Relaxed structures: NiAu2Sn4

Films of NiAu2Sn4 with (001) faces were cut to different thicknesses. Each has the bulk's composition, and bare surfaces. Indices refer to the conventional cell of the ordered crystal (C2/m). The in-plane lattice was held at the bulk's, and all atoms relaxed.

NiAu2Sn4 (C2/m), relaxed in r2SCAN+rVV10:
{"group": "C2/m", "cell": {"a": 12.676, "b": 4.107, "c": 6.796, "beta": 121.79}, "sites": [["Au", "4i", 0.2454, 0.5, 0.7379], ["Ni", "2a", 0, 0, 0], ["Sn", "4i", 0.1025, 0, 0.4477], ["Sn", "4i", 0.11, 0.5, 0.9483]]}

The (001) surface of NiAu2Sn4 (C2/m), 5.8 Å film, relaxed in r2SCAN:
7
Lattice="4.1308 0 0 -2.0654 6.3675 0 0 0 18.1753" pbc="T T F"
Sn 0 4.101 6.495
Sn 2.065 2.447 8.011
Au 0 6.095 8.366
Ni 0 3.599 9.088
Au 0 1.103 9.809
Sn 2.065 4.752 10.165
Sn 0 3.097 11.68

The (001) surface of NiAu2Sn4 (C2/m), 5.8 Å film, relaxed in PBEsol:
7
Lattice="4.0993 0 0 -2.0496 6.3381 0 0 0 18.1753" pbc="T T F"
Sn 0 4.089 6.507
Sn 2.05 2.417 8.022
Au 0 6.059 8.392
Ni 0 3.583 9.088
Au 0 1.106 9.783
Sn 2.05 4.748 10.153
Sn 0 3.076 11.668

The (001) surface of NiAu2Sn4 (C2/m), 5.8 Å film, relaxed in r2SCAN+rVV10:
7
Lattice="4.1075 0 0 -2.0537 6.3386 0 0 0 18.1753" pbc="T T F"
Sn 0 4.084 6.493
Sn 2.054 2.432 8.007
Au 0 6.067 8.364
Ni 0 3.583 9.088
Au 0 1.099 9.811
Sn 2.054 4.734 10.168
Sn 0 3.081 11.682

The (001) surface of NiAu2Sn4 (C2/m), 11.5 Å film, relaxed in r2SCAN:
14
Lattice="4.1308 0 0 -2.0654 6.3675 0 0 0 23.9446" pbc="T T F"
Sn 0 4.11 6.561
Sn 2.065 2.434 8.074
Au 0 6.189 8.299
Ni 0 3.646 9.189
Sn 2.065 4.992 9.775
Au 0 1.28 10.292
Sn 0 3.606 11.822
Sn 2.065 0.824 12.123
Au 2.065 3.15 13.652
Sn 2.065 5.805 14.169
Ni 2.065 0.784 14.755
Au 0 4.609 15.645
Sn 0 1.996 15.87
Sn 2.065 0.32 17.384

The (001) surface of NiAu2Sn4 (C2/m), 11.5 Å film, relaxed in PBEsol:
14
Lattice="4.0993 0 0 -2.0496 6.3381 0 0 0 23.9446" pbc="T T F"
Sn 0 4.25 6.642
Sn 2.05 2.512 8.105
Au 0 6.258 8.432
Ni 0 3.709 9.245
Sn 2.05 5.019 9.889
Au 0 1.35 10.239
Sn 0 3.6 11.889
Sn 2.05 0.81 12.055
Au 2.05 3.06 13.706
Sn 2.05 5.728 14.055
Ni 2.05 0.701 14.699
Au 0 4.49 15.512
Sn 0 1.898 15.84
Sn 2.05 0.16 17.303

The (001) surface of NiAu2Sn4 (C2/m), 11.5 Å film, relaxed in r2SCAN+rVV10:
14
Lattice="4.1075 0 0 -2.0537 6.3386 0 0 0 23.9446" pbc="T T F"
Sn 0 4.143 6.585
Sn 2.054 2.446 8.076
Au 0 6.186 8.353
Ni 0 3.64 9.205
Sn 2.054 4.969 9.816
Au 0 1.283 10.283
Sn 0 3.59 11.835
Sn 2.054 0.82 12.11
Au 2.054 3.127 13.661
Sn 2.054 5.78 14.128
Ni 2.054 0.77 14.74
Au 0 4.562 15.592
Sn 0 1.964 15.869
Sn 2.054 0.267 17.359

The (001) surface of NiAu2Sn4 (C2/m), 17.3 Å film, relaxed in r2SCAN:
21
Lattice="4.1308 0 0 -2.0654 6.3675 0 0 0 29.7139" pbc="T T F"
Sn 0 3.915 6.472
Sn 2.065 2.314 8.096
Au 0 6.07 8.119
Ni 0 3.572 9.097
Sn 2.065 4.979 9.641
Au 0 1.233 10.345
Sn 0 3.653 11.685
Sn 2.065 0.608 12.18
Au 2.065 3.116 13.42
Sn 2.065 5.655 14.486
Ni 2.065 0.831 14.857
Sn 0 2.374 15.228
Au 0 4.913 16.294
Sn 2.065 1.054 17.534
Sn 2.065 4.376 18.029
Au 0 0.429 19.368
Sn 0 3.05 20.073
Ni 2.065 4.458 20.617
Au 2.065 1.959 21.595
Sn 0 5.715 21.618
Sn 2.065 4.114 23.242

The (001) surface of NiAu2Sn4 (C2/m), 17.3 Å film, relaxed in PBEsol:
21
Lattice="4.0993 0 0 -2.0496 6.3381 0 0 0 29.7139" pbc="T T F"
Sn 0 4.157 6.565
Sn 2.05 2.443 8.101
Au 0 6.191 8.33
Ni 0 3.649 9.162
Sn 2.05 5.01 9.782
Au 0 1.311 10.308
Sn 0 3.657 11.757
Sn 2.05 0.635 12.151
Au 2.05 3.089 13.475
Sn 2.05 5.64 14.432
Ni 2.05 0.827 14.857
Sn 0 2.352 15.282
Au 0 4.904 16.239
Sn 2.05 1.019 17.563
Sn 2.05 4.335 17.957
Au 0 0.343 19.406
Sn 0 2.982 19.932
Ni 2.05 4.344 20.552
Au 2.05 1.801 21.384
Sn 0 5.549 21.613
Sn 2.05 3.835 23.149

The (001) surface of NiAu2Sn4 (C2/m), 17.3 Å film, relaxed in r2SCAN+rVV10:
21
Lattice="4.1075 0 0 -2.0537 6.3386 0 0 0 29.7139" pbc="T T F"
Sn 0 3.956 6.513
Sn 2.054 2.334 8.117
Au 0 6.073 8.195
Ni 0 3.573 9.132
Sn 2.054 4.964 9.702
Au 0 1.245 10.356
Sn 0 3.649 11.716
Sn 2.054 0.601 12.184
Au 2.054 3.097 13.438
Sn 2.054 5.631 14.471
Ni 2.054 0.827 14.857
Sn 0 2.362 15.243
Au 0 4.896 16.275
Sn 2.054 1.053 17.53
Sn 2.054 4.344 17.998
Au 0 0.409 19.358
Sn 0 3.029 20.012
Ni 2.054 4.42 20.581
Au 2.054 1.919 21.519
Sn 0 5.659 21.597
Sn 2.054 4.037 23.201
